Relaxed structures: Ga5BAs6

In Ga5BAs6, every As atom was replaced by P or Sb. Each began in the structure of Ga5BAs6, and the atoms and the lattice relaxed within its symmetry.

Ga5BAs6 (Pmm2), relaxed in r2SCAN:
{"group": "Pmm2", "cell": {"a": 3.897, "b": 11.733, "c": 5.532}, "sites": [["As", "1a", 0, 0, 0.3071], ["As", "1d", 0.5, 0.5, 0.7365], ["As", "2g", 0, 0.3281, 0.2364], ["As", "2h", 0.5, 0.1458, 0.7369], ["B", "1c", 0.5, 0, 0.517], ["Ga", "1b", 0, 0.5, 0.9938], ["Ga", "2g", 0, 0.1525, 0.0038], ["Ga", "2h", 0.5, 0.3239, 0.4958]]}

Ga5BAs6 (Pmm2), relaxed in r2SCAN+D3(BJ)-ATM:
{"group": "Pmm2", "cell": {"a": 3.882, "b": 11.692, "c": 5.513}, "sites": [["As", "1a", 0, 0, 0.307], ["As", "1d", 0.5, 0.5, 0.7363], ["As", "2g", 0, 0.3281, 0.2364], ["As", "2h", 0.5, 0.1458, 0.7369], ["B", "1c", 0.5, 0, 0.5165], ["Ga", "1b", 0, 0.5, 0.994], ["Ga", "2g", 0, 0.1525, 0.0038], ["Ga", "2h", 0.5, 0.3239, 0.4961]]}

Ga5BP6 (Pmm2), relaxed in PBEsol:
{"group": "Pmm2", "cell": {"a": 3.723, "b": 11.236, "c": 5.301}, "sites": [["B", "1c", 0.5, 0, 0.5157], ["Ga", "1b", 0, 0.5, 0.9946], ["Ga", "2g", 0, 0.1511, 0.0038], ["Ga", "2h", 0.5, 0.3228, 0.497], ["P", "1a", 0, 0, 0.3123], ["P", "1d", 0.5, 0.5, 0.7353], ["P", "2g", 0, 0.3273, 0.2355], ["P", "2h", 0.5, 0.1433, 0.7347]]}

Ga5BP6 (Pmm2), relaxed in r2SCAN+D3(BJ)-ATM:
{"group": "Pmm2", "cell": {"a": 3.725, "b": 11.23, "c": 5.298}, "sites": [["B", "1c", 0.5, 0, 0.5165], ["Ga", "1b", 0, 0.5, 0.9945], ["Ga", "2g", 0, 0.152, 0.0036], ["Ga", "2h", 0.5, 0.3233, 0.4968], ["P", "1a", 0, 0, 0.3092], ["P", "1d", 0.5, 0.5, 0.7361], ["P", "2g", 0, 0.3277, 0.2361], ["P", "2h", 0.5, 0.1442, 0.7352]]}

Ga5BSb6 (Pmm2), relaxed in r2SCAN:
{"group": "Pmm2", "cell": {"a": 4.225, "b": 12.735, "c": 5.985}, "sites": [["B", "1c", 0.5, 0, 0.514], ["Ga", "1b", 0, 0.5, 0.994], ["Ga", "2g", 0, 0.1533, 0.0038], ["Ga", "2h", 0.5, 0.3241, 0.4965], ["Sb", "1a", 0, 0, 0.3038], ["Sb", "1d", 0.5, 0.5, 0.7368], ["Sb", "2g", 0, 0.3284, 0.2368], ["Sb", "2h", 0.5, 0.1472, 0.7386]]}

Ga5BSb6 (Pmm2), relaxed in PBEsol:
{"group": "Pmm2", "cell": {"a": 4.203, "b": 12.692, "c": 5.959}, "sites": [["B", "1c", 0.5, 0, 0.5131], ["Ga", "1b", 0, 0.5, 0.9942], ["Ga", "2g", 0, 0.1523, 0.0042], ["Ga", "2h", 0.5, 0.3236, 0.4969], ["Sb", "1a", 0, 0, 0.3071], ["Sb", "1d", 0.5, 0.5, 0.7355], ["Sb", "2g", 0, 0.328, 0.2358], ["Sb", "2h", 0.5, 0.1463, 0.738]]}

Ga5BSb6 (Pmm2), relaxed in r2SCAN+D3(BJ)-ATM:
{"group": "Pmm2", "cell": {"a": 4.206, "b": 12.683, "c": 5.961}, "sites": [["B", "1c", 0.5, 0, 0.5134], ["Ga", "1b", 0, 0.5, 0.9942], ["Ga", "2g", 0, 0.1533, 0.0038], ["Ga", "2h", 0.5, 0.3241, 0.4968], ["Sb", "1a", 0, 0, 0.3037], ["Sb", "1d", 0.5, 0.5, 0.7366], ["Sb", "2g", 0, 0.3284, 0.2368], ["Sb", "2h", 0.5, 0.1472, 0.7386]]}

Ga5BP6 (Pmm2), held on the lattice of Ga5BAs6, relaxed in r2SCAN:
{"group": "Pmm2", "cell": {"a": 3.897, "b": 11.734, "c": 5.532}, "sites": [["B", "1c", 0.5, 0, 0.5252], ["Ga", "1b", 0, 0.5, 0.9923], ["Ga", "2g", 0, 0.152, 0.0041], ["Ga", "2h", 0.5, 0.3237, 0.4926], ["P", "1a", 0, 0, 0.3079], ["P", "1d", 0.5, 0.5, 0.7373], ["P", "2g", 0, 0.3278, 0.236], ["P", "2h", 0.5, 0.144, 0.7359]]}

Ga5BP6 (Pmm2), held on the lattice of Ga5BAs6, relaxed in PBEsol:
{"group": "Pmm2", "cell": {"a": 3.885, "b": 11.712, "c": 5.521}, "sites": [["B", "1c", 0.5, 0, 0.524], ["Ga", "1b", 0, 0.5, 0.9925], ["Ga", "2g", 0, 0.1512, 0.0042], ["Ga", "2h", 0.5, 0.3232, 0.493], ["P", "1a", 0, 0, 0.3113], ["P", "1d", 0.5, 0.5, 0.7366], ["P", "2g", 0, 0.3274, 0.2354], ["P", "2h", 0.5, 0.143, 0.7352]]}

Ga5BP6 (Pmm2), held on the lattice of Ga5BAs6, relaxed in r2SCAN+D3(BJ)-ATM:
{"group": "Pmm2", "cell": {"a": 3.882, "b": 11.692, "c": 5.513}, "sites": [["B", "1c", 0.5, 0, 0.5245], ["Ga", "1b", 0, 0.5, 0.9926], ["Ga", "2g", 0, 0.1521, 0.0041], ["Ga", "2h", 0.5, 0.3237, 0.493], ["P", "1a", 0, 0, 0.3076], ["P", "1d", 0.5, 0.5, 0.7372], ["P", "2g", 0, 0.3278, 0.2361], ["P", "2h", 0.5, 0.1441, 0.7358]]}
